Relaxed structures: CdSn3O4

In CdSn3O4, every Cd atom was replaced by Mg, Cu, Zn or Ge. Each began in the structure of CdSn3O4, and the atoms and the lattice relaxed within its symmetry.

GeSn3O4 (P4/mmm), unstable to distortion according to a learned potential, relaxed in PBE (VASP):
{"group": "P4/mmm", "cell": {"a": 3.549, "c": 10.256}, "sites": [["Ge", "1a", 0, 0, 0], ["O", "1c", 0.5, 0.5, 0], ["O", "1d", 0.5, 0.5, 0.5], ["O", "2g", 0, 0, 0.2223], ["Sn", "1b", 0, 0, 0.5], ["Sn", "2h", 0.5, 0.5, 0.2353]]}

CuSn3O4 (P4/mmm), held on the lattice of CdSn3O4, spin-polarized, relaxed in PBE (VASP):
{"group": "P4/mmm", "cell": {"a": 3.544, "c": 10.383}, "sites": [["Cu", "1a", 0, 0, 0], ["O", "1c", 0.5, 0.5, 0], ["O", "1d", 0.5, 0.5, 0.5], ["O", "2g", 0, 0, 0.1871], ["Sn", "1b", 0, 0, 0.5], ["Sn", "2h", 0.5, 0.5, 0.2054]]}
